Crystal record: SnHgSeTe (Pmm2)

This crystal was built from SnGeSeTe (Pm; itself made from GeTe by substitution) by replacing Ge by Hg.

Method
PBEsol: plane-wave DFT (VASP), gave the structure
PET-MAD-S 1.6: machine-learned potential, relaxed for itself
r2SCAN: meta-GGA DFT (VASP), at the PBEsol geometry

Computing times, on virtual CPUs of a shared server
Method | k-points | One run
PBEsol (VASP) | 8×9×6 | 76 s on 1 CPU
r2SCAN (VASP) | 8×9×6 | 2.8 min on 1 CPU
PET-MAD-S 1.6 | n/a | under 1 s on 1 CPU
One run is the wall time to compute the 4-atom cell from scratch, at fixed geometry with those k-points, plus any analysis of its bands, orbitals and charges, which differs between methods.

The density of states is a broadened average over interpolated bands, and can be 20% or more from the value at the Fermi level itself. The Fermi velocity is from interpolated bands, which at times puts it 10 to 20% too low.

Properties
Formation energy (eV/atom): PBEsol gives −0.199, PET-MAD-S 1.6 gives −0.212
Volume per atom (Å³): PBEsol gives 27.45, PET-MAD-S 1.6 gives 29.89
Bulk modulus (GPa): PBEsol gives 39, PET-MAD-S 1.6 gives 26
Density of states at E_F (states/eV per atom): PBEsol gives 0.22, r2SCAN gives 0.19
Shear modulus (GPa): PBEsol gives 17, PET-MAD-S 1.6 gives 12
Debye temperature from elasticity (K): PBEsol gives 159, PET-MAD-S 1.6 gives 135
Highest phonon at Γ (cm⁻¹): PBEsol gives 122, PET-MAD-S 1.6 gives 142
Mean Fermi velocity (10⁵ m/s): PBEsol gives 6.9, r2SCAN gives 7.5

It has no band gap in PBEsol.

Stability
At 0 K, PBEsol finds no imaginary vibration at the zone centre, though PET-MAD-S 1.6 finds a vibration that is very soft or unstable.

Structure
Orthorhombic, Pmm2 (No. 25), with a = 4.372 Å, b = 5.730 Å, c = 4.382 Å
Hg 1a (0, 0, 0.909)
Se 1c (1/2, 0, 0.526)
Sn 1d (1/2, 1/2, 0.560)
Te 1b (0, 1/2, 0.089)